SrNi2Zn3 (P6/mmm)

The starting structure is a calculated one from the Alexandria database (agm002295171).

Method
Our DFT code relaxed the cell in r2SCAN, with our DFT code's soft PAW datasets, plane waves to 500 eV, Gaussian smearing of 0.1 eV. A copy was also relaxed with PBEsol (our DFT code).

Computing times, on virtual CPUs of a shared AMD EPYC server
Method | k-points | One run
r2SCAN (our DFT code) | 8×8×10 | 37 s on 1 CPU
PBEsol (our DFT code) | 8×8×10 | 28 s on 1 CPU
MS0 (VASP) | 8×8×10 | not given
LAK (VASP) | 8×8×10 | not given
HSE06 (our DFT code) | 7×7×8 | 45 s on 4 CPUs
HISS (our DFT code) | 7×7×8 | 48 s on 4 CPUs
PBEsol+DMFT (w2dynamics) | 12×10×10 | not given
One run is the wall time to compute the 6-atom cell from scratch, at fixed geometry with those k-points, plus any analysis of its bands, orbitals and charges, which differs between methods. DMFT's k-points and times are for primitive cells, which can have fewer atoms, and one run covers its bands and all the iterations of its loop.

The properties listed below are for a state with no moment on Ni. The plasma energy is the unscreened one, from the bands' slopes on the Fermi surface, which was sampled on a fine grid of its own, and not on the k-mesh. It is not the plasmon's energy, which is shifted by transitions between bands. Among metals that have been measured, Drude fits to optical data mostly come within 10% of such values for simple and noble metals. They are up to about 40% lower for transition metals and their compounds, and lower still for strongly correlated ones. The mean over directions is a root mean square, and can be far from the value in any one direction: here the values in the basal plane and along c differ by a factor of up to 1.6. The resistivity is only the part that phonons cause in a perfect, ordered crystal, by the Boltzmann equation with harmonic phonons and no thermal expansion. In tests, half of 74 compounds measured 1.1 to 2 times r2SCAN's value, or 1.2 to 2.1 times PBEsol's, in part from their defects. A quarter measured more, carbides often several times as much, and a few about a third less than was computed. The mean over directions is the inverse of the mean conductivity, and is near a polycrystal's value.

Properties
Formation energy (eV/atom): r2SCAN gives −0.223, PBEsol gives −0.230
Volume per atom (Å³): r2SCAN gives 16.39, PBEsol gives 16.05
Resistivity from phonons at 300 K (mean over directions), in μΩ cm: r2SCAN gives 15.6, PBEsol gives 13.6
Drude plasma energy (mean over directions), in eV: r2SCAN gives 5.57, PBEsol gives 5.63

It has no band gap in r2SCAN. It has none in HSE06 or HISS either. Local-orbital BLYP in the program SIESTA disagrees on the volume per atom, giving 17.59 Å³. Dynamical mean-field theory (PBEsol+DMFT in w2dynamics; U = 8.5 eV and J = 0.93 eV on Ni d) describes the paramagnet at 600 K. Such results depend on U and J. The paramagnet is a Fermi liquid. It has a mass enhancement of 1.1 and no large unscreened d moment.

Stability
At 0 K, r2SCAN finds no imaginary vibration in a supercell of 96 atoms.

Structure
The crystal is hexagonal (P6/mmm). Its primitive cell in fractional coordinates:
a, b, c = 5.435, 5.435, 3.844 Å; α, β, γ = 90°, 90°, 120°
Ni 0.3333 0.6667 0
Ni 0.6667 0.3333 0
Zn 0.5 0 0.5
Zn 0.5 0.5 0.5
Zn 0 0.5 0.5
Sr 0 0 0